TaNbCN (P63mc)

The starting structure is that of NbN (P6_3/mmc), with 1/2 of the Nb replaced by Ta and 1/2 of the N replaced by C in one ordered arrangement.

PBEsol: plane-wave DFT (VASP), gave the structure
PET-OMat-S: machine-learned potential, relaxed for itself

Computing times, on virtual CPUs of a shared server
Method | k-points | One run
PBEsol (VASP) | 15×15×4 | 3.5 min on 1 CPU
LAK (VASP) | 15×15×4 | 8.4 min on 2 CPUs
PET-OMat-S | n/a | under 1 s on 1 CPU
One run is the wall time to compute the 8-atom cell from scratch, at fixed geometry with those k-points, plus any analysis of its bands, orbitals and charges, which differs between methods.

The density of states is a broadened average over interpolated bands, and can be 20% or more from the value at the Fermi level itself. The formation energy's elemental references include diamond-cubic C. The k-mesh alone can make changes of about 3% in the density of states, so its trend here is hardly resolved.

The crystal is hexagonal, P63mc (No. 186), with a = 3.101 Å, c = 10.540 Å. Its sites are C 2a (0, 0, 0.0015); N 2b (2/3, 1/3, 0.2467); Nb 2b (1/3, 2/3, 0.3872); Ta 2b (1/3, 2/3, 0.1146).

Formation energy (eV/atom): PBEsol gives −0.952, PET-OMat-S gives −0.821
Volume per atom (Å³): PBEsol gives 10.97, PET-OMat-S gives 11.36
Bulk modulus (GPa): PET-OMat-S gives 290
Density of states at E_F (states/eV per atom): PBEsol gives 0.30

It has no band gap in PBEsol, and the states at the Fermi level are mainly Nb d and Ta d.

At 0 K, PET-OMat-S finds no imaginary vibration in a supercell of 32 atoms.